Computed properties of TiZrSnC (P63mc)

TiZrSnC was built from ScZrSnC (P63mc) by replacing Sc by Ti.

Method
r2SCAN: meta-GGA DFT (our DFT code), gave the structure
HSE06: hybrid DFT (our DFT code), relaxed for itself
PBEsol: plane-wave DFT (our DFT code), relaxed for itself
MACE-MPA-0: machine-learned potential, relaxed for itself

Computing times, on virtual CPUs of a shared AMD EPYC server
Method | k-points | One run
r2SCAN (our DFT code) | 13×13×3 | 58 s on 1 CPU
PBEsol (our DFT code) | 13×13×3 | 30 s on 1 CPU
TPSS (VASP) | 13×13×3 | not given
HSE06 (our DFT code) | 11×11×3 | 72 s on 6 CPUs
MACE-MPA-0 | n/a | under 1 s on 1 CPU
PBEsol+DMFT (w2dynamics) | 12×12×2 | not given
One run is the wall time to compute the 8-atom cell from scratch, at fixed geometry with those k-points, plus any analysis of its bands, orbitals and charges, which differs between methods. DMFT's k-points and times are for primitive cells, which can have fewer atoms, and one run covers its bands and all the iterations of its loop.

The formation energy's elemental references include diamond-cubic C. The resistivity is only the part that phonons cause in a perfect, ordered crystal, by the Boltzmann equation with harmonic phonons and no thermal expansion. In tests, half of 74 compounds measured 1.1 to 2 times r2SCAN's value, or 1.2 to 2.1 times PBEsol's, in part from their defects. A quarter measured more, carbides often several times as much, and a few about a third less than was computed. The mean over directions is the inverse of the mean conductivity, and is near a polycrystal's value. HSE06 tends to make a metal's bands too wide and its moments too large, so a GGA is often nearer to measurement. The density of states is a broadened average over interpolated bands, and can be 20% or more from the value at the Fermi level itself.

Properties
Property | r2SCAN | HSE06 | PBEsol | MACE-MPA-0
Formation energy (eV/atom) | −0.845 | −0.855 | −0.834 | −0.756
Volume per atom (Å³) | 16.48 | 16.24 | 16.07 | 16.52
Resistivity from phonons at 300 K (mean over directions), in μΩ cm | 16.2 | n/a | 15.9 | n/a
Bulk modulus (GPa) | n/a | n/a | 142 | 140
Density of states at E_F (states/eV per atom) | 0.42 | 0.33 | 0.44 | n/a
Shear modulus (GPa) | n/a | n/a | 94 | 78

It has no band gap in r2SCAN, and the states at the Fermi level are mainly Ti d and Zr d. It has none in HSE06 either. Dynamical mean-field theory (PBEsol+DMFT in w2dynamics; U = 3.7 eV and J = 0.57 eV on Ti d) describes the paramagnet at 600 K. Such results depend on U and J. The paramagnet is a Fermi liquid. It has a mass enhancement of 1.1 and no large unscreened d moment.

Stability
At 0 K, r2SCAN finds no imaginary vibration in a supercell of 256 atoms.

Structure
Hexagonal, P63mc (No. 186), with a = 3.274 Å, c = 14.203 Å
C 2a (0, 0, 0.4252)
Ti 2b (2/3, 1/3, 0.4997)
Zr 2b (1/3, 2/3, 0.3334)
Sn 2b (2/3, 1/3, 0.1602)